Relaxed structures: BiGaO3

Films of BiGaO3 with (001) faces were cut to different thicknesses. Each has the bulk's composition, and bare surfaces. Indices refer to the conventional cell of the ordered crystal (P21/c). The in-plane lattice was held at the bulk's, and all atoms relaxed.

BiGaO3 (P21/c), relaxed in PBEsol:
{"group": "P2_1/c", "cell": {"a": 7.265, "b": 5.193, "c": 8.38, "beta": 116.07}, "sites": [["Bi", "4e", 0.2069, 0.7279, 0.6159], ["Ga", "4e", 0.4007, 0.2413, 0.9867], ["O", "4e", 0.1466, 0.1307, 0.97], ["O", "4e", 0.3219, 0.5846, 0.8953], ["O", "4e", 0.4797, 0.0501, 0.8333]]}

BiGaO3 (P21/c), relaxed in r2SCAN+rVV10:
{"group": "P2_1/c", "cell": {"a": 7.289, "b": 5.164, "c": 8.214, "beta": 116.75}, "sites": [["Bi", "4e", 0.2011, 0.7338, 0.6115], ["Ga", "4e", 0.4004, 0.24, 0.9864], ["O", "4e", 0.144, 0.1207, 0.9579], ["O", "4e", 0.3216, 0.5823, 0.8924], ["O", "4e", 0.4817, 0.0523, 0.8315]]}

The (001) surface of BiGaO3 (P21/c), 3.8 Å film, relaxed in HSE06:
10
Lattice="7.2595 0 0 0 5.2183 0 0 0 15.5098" pbc="T T F"
O 0.363 0.124 6.469
Bi 2.346 0.987 6.728
O 6.054 3.056 7.543
O 4.744 0.653 7.561
Ga 6.575 1.246 7.651
Ga 0.582 3.972 7.858
O 2.413 4.566 7.949
O 1.103 2.162 7.967
Bi 4.811 4.231 8.781
O 6.793 5.094 9.041

The (001) surface of BiGaO3 (P21/c), 3.8 Å film, relaxed in PBEsol:
10
Lattice="7.2652 0 0 0 5.1929 0 0 0 15.5098" pbc="T T F"
O 0.375 0.142 6.464
Bi 2.371 1.029 6.767
O 6.069 3.049 7.443
O 4.722 0.688 7.587
Ga 6.579 1.24 7.659
Ga 0.583 3.953 7.85
O 2.441 4.505 7.923
O 1.094 2.144 8.067
Bi 4.792 4.164 8.742
O 6.787 5.05 9.046

The (001) surface of BiGaO3 (P21/c), 3.8 Å film, relaxed in r2SCAN:
10
Lattice="7.29 0 0 0 5.1923 0 0 0 15.5098" pbc="T T F"
O 0.369 0.138 6.47
Bi 2.362 1.018 6.748
O 6.09 3.045 7.478
O 4.757 0.668 7.581
Ga 6.6 1.239 7.656
Ga 0.587 3.953 7.854
O 2.43 4.524 7.929
O 1.097 2.148 8.031
Bi 4.825 4.174 8.761
O 6.818 5.054 9.04

The (001) surface of BiGaO3 (P21/c), 3.8 Å film, relaxed in r2SCAN+rVV10:
10
Lattice="7.2946 0 0 0 5.1637 0 0 0 15.5098" pbc="T T F"
O 0.375 0.143 6.472
Bi 2.365 1.028 6.762
O 6.098 3.032 7.451
O 4.755 0.67 7.586
Ga 6.602 1.232 7.653
Ga 0.59 3.932 7.857
O 2.436 4.493 7.924
O 1.093 2.132 8.059
Bi 4.827 4.136 8.748
O 6.817 5.021 9.038

The (001) surface of BiGaO3 (P21/c), 7.5 Å film, relaxed in HSE06:
20
Lattice="7.2595 0 0 0 5.2183 0 0 0 19.2737" pbc="T T F"
O 0.154 0.265 6.488
Bi 2.137 1.114 6.871
O 6.09 2.995 7.261
Ga 6.178 1.194 7.53
O 4.399 0.668 7.62
Ga 0.353 3.956 7.821
O 2.13 4.588 7.932
O 1.112 2.202 8.401
Bi 4.517 4.044 8.717
O 6.52 5.067 8.961
O 6.055 2.458 10.313
Bi 0.799 1.435 10.557
O 4.204 4.811 10.873
O 3.186 1.979 11.342
Ga 4.963 1.346 11.453
O 0.917 3.277 11.654
Ga 6.398 3.803 11.743
O 6.486 0.386 12.013
Bi 3.18 3.723 12.402
O 5.162 2.874 12.786

The (001) surface of BiGaO3 (P21/c), 7.5 Å film, relaxed in PBEsol:
20
Lattice="7.2652 0 0 0 5.1929 0 0 0 19.2737" pbc="T T F"
O 0.191 0.264 6.491
Bi 2.196 1.116 6.88
O 6.099 3.012 7.227
Ga 6.251 1.215 7.585
O 4.446 0.703 7.656
Ga 0.381 3.944 7.81
O 2.195 4.516 7.908
O 1.07 2.168 8.396
Bi 4.542 3.99 8.699
O 6.58 5.036 9.003
O 6.006 2.439 10.271
Bi 0.778 1.394 10.575
O 4.25 4.764 10.878
O 3.126 1.92 11.366
Ga 4.939 1.347 11.463
O 0.874 3.299 11.618
Ga 6.334 3.812 11.688
O 6.487 0.416 12.047
Bi 3.124 3.713 12.394
O 5.13 2.861 12.783

The (001) surface of BiGaO3 (P21/c), 7.5 Å film, relaxed in r2SCAN:
20
Lattice="7.29 0 0 0 5.1923 0 0 0 19.2737" pbc="T T F"
O 0.179 0.255 6.511
Bi 2.168 1.126 6.895
O 6.144 2.978 7.256
Ga 6.218 1.181 7.549
O 4.434 0.665 7.618
Ga 0.368 3.938 7.85
O 2.151 4.581 7.991
O 1.132 2.203 8.437
Bi 4.526 3.99 8.713
O 6.556 5.044 8.986
O 6.073 2.447 10.288
Bi 0.812 1.394 10.561
O 4.207 4.8 10.836
O 3.187 1.985 11.283
Ga 4.97 1.342 11.424
O 0.904 3.261 11.656
Ga 6.411 3.777 11.724
O 6.484 0.382 12.018
Bi 3.171 3.722 12.379
O 5.16 2.851 12.762

The (001) surface of BiGaO3 (P21/c), 7.5 Å film, relaxed in r2SCAN+rVV10:
20
Lattice="7.2946 0 0 0 5.1637 0 0 0 19.2737" pbc="T T F"
O 0.202 0.249 6.54
Bi 2.184 1.129 6.928
O 6.167 2.962 7.263
O 4.447 0.655 7.622
Ga 6.23 1.17 7.566
Ga 0.378 3.918 7.883
O 2.16 4.573 8.05
O 1.144 2.199 8.469
Bi 4.525 3.947 8.712
O 6.561 5.018 9.008
O 6.075 2.436 10.266
Bi 0.817 1.365 10.561
O 4.198 4.78 10.805
O 3.182 1.991 11.224
Ga 4.964 1.336 11.391
O 0.895 3.236 11.652
Ga 6.407 3.752 11.708
O 6.47 0.381 12.011
Bi 3.158 3.711 12.346
O 5.14 2.831 12.734

The (001) surface of BiGaO3 (P21/c), 11.3 Å film, relaxed in HSE06:
30
Lattice="7.2595 0 0 0 5.2183 0 0 0 23.0375" pbc="T T F"
O 0.183 0.274 6.469
Bi 2.133 1.16 6.907
O 6.134 2.981 7.218
O 4.395 0.646 7.507
Ga 6.157 1.18 7.465
Ga 0.365 3.969 7.818
O 2.12 4.648 7.983
O 1.128 2.251 8.472
Bi 4.506 4.029 8.648
O 6.498 5.057 8.911
O 5.801 2.375 10.263
Bi 0.644 1.492 10.549
O 4.419 4.773 10.781
Ga 4.71 1.338 11.426
O 2.9 1.88 11.439
O 0.575 3.339 11.599
Ga 6.026 3.881 11.611
O 6.316 0.445 12.257
Bi 2.832 3.726 12.488
O 4.934 2.843 12.775
O 4.238 0.162 14.127
Bi 6.229 1.189 14.389
O 2.347 2.968 14.565
O 1.356 0.571 15.055
Ga 3.111 1.249 15.22
O 6.34 4.573 15.53
Ga 4.578 4.039 15.573
O 4.601 2.237 15.819
Bi 1.343 4.058 16.131
O 3.293 4.944 16.569

The (001) surface of BiGaO3 (P21/c), 11.3 Å film, relaxed in PBEsol:
30
Lattice="7.2652 0 0 0 5.1929 0 0 0 23.0375" pbc="T T F"
O 0.17 0.27 6.496
Bi 2.154 1.149 6.916
O 6.094 2.998 7.213
O 4.404 0.678 7.582
Ga 6.192 1.2 7.559
Ga 0.351 3.952 7.825
O 2.145 4.569 7.973
O 1.06 2.207 8.458
Bi 4.492 3.974 8.661
O 6.523 5.024 8.986
O 5.799 2.369 10.245
Bi 0.652 1.435 10.578
O 4.389 4.735 10.821
Ga 4.706 1.337 11.435
O 2.897 1.877 11.412
O 0.582 3.316 11.626
Ga 6.038 3.856 11.603
O 6.355 0.458 12.216
Bi 2.826 3.758 12.46
O 4.945 2.824 12.793
O 4.221 0.169 14.051
Bi 6.252 1.219 14.377
O 2.419 2.985 14.579
O 1.334 0.624 15.065
Ga 3.127 1.241 15.212
Ga 4.552 3.993 15.479
O 6.34 4.514 15.455
O 4.649 2.195 15.825
Bi 1.324 4.044 16.122
O 3.309 4.923 16.542

The (001) surface of BiGaO3 (P21/c), 11.3 Å film, relaxed in r2SCAN:
30
Lattice="7.29 0 0 0 5.1923 0 0 0 23.0375" pbc="T T F"
O 0.198 0.26 6.518
Bi 2.157 1.169 6.947
O 6.169 2.967 7.245
O 4.424 0.636 7.522
Ga 6.191 1.168 7.513
Ga 0.371 3.955 7.87
O 2.128 4.655 8.083
O 1.137 2.258 8.51
Bi 4.509 3.975 8.668
O 6.522 5.031 8.964
O 5.828 2.37 10.259
Bi 0.669 1.445 10.574
O 4.428 4.747 10.794
Ga 4.728 1.338 11.426
O 2.919 1.886 11.402
O 0.572 3.306 11.636
Ga 6.052 3.854 11.611
O 6.353 0.445 12.243
Bi 2.821 3.747 12.464
O 4.953 2.822 12.779
O 4.258 0.161 14.074
Bi 6.272 1.218 14.37
O 2.353 2.935 14.527
O 1.362 0.537 14.954
Ga 3.119 1.238 15.168
Ga 4.589 4.024 15.525
O 6.356 4.556 15.515
O 4.611 2.225 15.793
Bi 1.333 4.023 16.09
O 3.293 4.933 16.52

The (001) surface of BiGaO3 (P21/c), 11.3 Å film, relaxed in r2SCAN+rVV10:
30
Lattice="7.2946 0 0 0 5.1637 0 0 0 23.0375" pbc="T T F"
O 0.224 0.251 6.584
Bi 2.178 1.169 7.015
O 6.192 2.951 7.287
O 4.442 0.621 7.555
Ga 6.207 1.157 7.568
Ga 0.383 3.936 7.939
O 2.136 4.657 8.195
O 1.151 2.255 8.567
Bi 4.509 3.928 8.696
O 6.528 5.001 9.024
O 5.838 2.358 10.26
Bi 0.688 1.409 10.604
O 4.427 4.719 10.799
Ga 4.729 1.335 11.425
O 2.925 1.893 11.371
Ga 6.058 3.829 11.613
O 0.568 3.271 11.666
O 6.36 0.444 12.238
Bi 2.805 3.755 12.434
O 4.949 2.805 12.777
O 4.259 0.163 14.014
Bi 6.279 1.236 14.341
O 2.342 2.909 14.47
O 1.357 0.506 14.842
Ga 3.109 1.228 15.099
Ga 4.58 4.007 15.469
O 6.345 4.543 15.482
O 4.595 2.213 15.751
Bi 1.315 3.994 16.023
O 3.268 4.913 16.453

The (001) surface of BiGaO3 (P21/c), 15.1 Å film, relaxed in HSE06:
40
Lattice="7.2595 0 0 0 5.2183 0 0 0 26.8013" pbc="T T F"
O 0.171 0.257 6.429
Bi 2.114 1.15 6.877
O 6.13 2.959 7.171
O 4.374 0.622 7.444
Ga 6.134 1.158 7.414
Ga 0.348 3.955 7.784
O 2.1 4.639 7.955
O 1.119 2.242 8.456
Bi 4.485 4.009 8.598
O 6.472 5.042 8.863
O 5.775 2.369 10.211
Bi 0.633 1.499 10.51
O 4.397 4.776 10.71
O 2.874 1.896 11.342
Ga 4.676 1.341 11.368
O 0.54 3.341 11.554
Ga 6.001 3.882 11.555
O 6.233 0.432 12.261
Bi 2.832 3.74 12.421
O 4.894 2.873 12.712
O 4.001 0.264 14.09
Bi 6.063 1.131 14.38
O 2.661 3.042 14.54
O 1.095 0.732 15.248
Ga 2.894 1.273 15.246
Ga 4.219 3.95 15.433
O 6.02 4.505 15.459
O 4.498 2.167 16.091
Bi 1.002 4.108 16.291
O 3.12 4.978 16.59
O 2.423 2.433 17.939
Bi 4.41 1.4 18.203
O 0.516 4.852 18.346
O 6.795 2.03 18.846
Ga 1.287 1.346 19.018
O 4.52 3.232 19.358
Ga 2.761 3.767 19.387
O 2.764 0.35 19.63
Bi 6.78 3.759 19.924
O 1.464 2.867 20.373

The (001) surface of BiGaO3 (P21/c), 15.1 Å film, relaxed in PBEsol:
40
Lattice="7.2652 0 0 0 5.1929 0 0 0 26.8013" pbc="T T F"
O 0.135 0.258 6.493
Bi 2.114 1.143 6.923
O 6.064 2.982 7.204
Ga 6.149 1.185 7.548
O 4.364 0.66 7.561
Ga 0.312 3.941 7.827
O 2.104 4.562 7.979
O 1.024 2.2 8.474
Bi 4.448 3.959 8.649
O 6.479 5.014 8.98
O 5.753 2.364 10.235
Bi 0.608 1.434 10.577
O 4.346 4.743 10.791
O 2.85 1.9 11.346
Ga 4.649 1.343 11.422
O 0.523 3.306 11.634
Ga 5.987 3.857 11.587
O 6.275 0.45 12.237
Bi 2.782 3.775 12.418
O 4.881 2.853 12.773
O 4.021 0.257 14.028
Bi 6.119 1.179 14.384
O 2.627 3.047 14.564
O 1.114 0.71 15.168
Ga 2.914 1.261 15.214
Ga 4.253 3.939 15.379
O 6.051 4.496 15.456
O 4.556 2.146 16.011
Bi 1.029 4.03 16.225
O 3.149 4.961 16.566
O 2.422 2.417 17.822
Bi 4.453 1.363 18.152
O 0.612 4.796 18.328
O 6.798 1.965 18.823
Ga 1.324 1.344 18.974
O 4.538 3.257 19.24
Ga 2.752 3.781 19.253
O 2.837 0.386 19.597
Bi 6.788 3.739 19.879
O 1.501 2.855 20.308

The (001) surface of BiGaO3 (P21/c), 15.1 Å film, relaxed in r2SCAN:
40
Lattice="7.29 0 0 0 5.1923 0 0 0 26.8013" pbc="T T F"
O 0.159 0.246 6.512
Bi 2.114 1.159 6.948
O 6.135 2.95 7.23
O 4.382 0.619 7.503
Ga 6.147 1.152 7.503
Ga 0.328 3.941 7.866
O 2.085 4.643 8.083
O 1.096 2.246 8.518
Bi 4.463 3.958 8.651
O 6.477 5.016 8.955
O 5.785 2.363 10.243
Bi 0.633 1.444 10.569
O 4.38 4.748 10.763
O 2.879 1.905 11.334
Ga 4.676 1.34 11.407
O 0.518 3.29 11.642
Ga 6.011 3.852 11.587
O 6.27 0.433 12.255
Bi 2.802 3.762 12.421
O 4.894 2.856 12.752
O 4.038 0.26 14.049
Bi 6.13 1.166 14.381
O 2.662 3.029 14.546
O 1.124 0.694 15.159
Ga 2.921 1.256 15.215
Ga 4.256 3.936 15.394
O 6.053 4.501 15.468
O 4.552 2.152 16.039
Bi 1.009 4.04 16.232
O 3.147 4.959 16.559
O 2.455 2.42 17.847
Bi 4.469 1.362 18.15
O 0.546 4.842 18.283
O 6.847 2.046 18.718
Ga 1.314 1.345 18.936
O 4.55 3.215 19.298
Ga 2.785 3.748 19.299
O 2.797 0.354 19.571
Bi 6.818 3.755 19.853
O 1.483 2.842 20.29

The (001) surface of BiGaO3 (P21/c), 15.1 Å film, relaxed in r2SCAN+rVV10:
40
Lattice="7.2946 0 0 0 5.1637 0 0 0 26.8013" pbc="T T F"
O 0.196 0.238 6.623
Bi 2.143 1.162 7.062
O 6.165 2.936 7.315
O 4.409 0.604 7.577
Ga 6.173 1.143 7.602
Ga 0.349 3.923 7.977
O 2.102 4.646 8.238
O 1.111 2.245 8.619
Bi 4.471 3.912 8.721
O 6.491 4.986 9.058
O 5.801 2.352 10.29
Bi 0.651 1.402 10.645
O 4.385 4.723 10.808
O 2.89 1.916 11.335
Ga 4.679 1.337 11.453
Ga 6.018 3.824 11.634
O 0.511 3.239 11.74
O 6.287 0.432 12.283
Bi 2.78 3.774 12.418
O 4.887 2.843 12.795
O 4.051 0.261 14.006
Bi 6.158 1.192 14.384
O 2.651 3.014 14.519
O 1.132 0.657 15.062
Ga 2.92 1.243 15.167
Ga 4.259 3.919 15.349
O 6.048 4.498 15.467
O 4.553 2.141 15.993
Bi 0.992 3.984 16.156
O 3.137 4.934 16.511
O 2.447 2.405 17.743
Bi 4.467 1.33 18.08
O 0.532 4.827 18.183
O 6.836 2.064 18.563
Ga 1.294 1.341 18.824
O 4.528 3.185 19.224
Ga 2.765 3.725 19.2
O 2.773 0.355 19.486
Bi 6.794 3.744 19.739
O 1.447 2.82 20.179
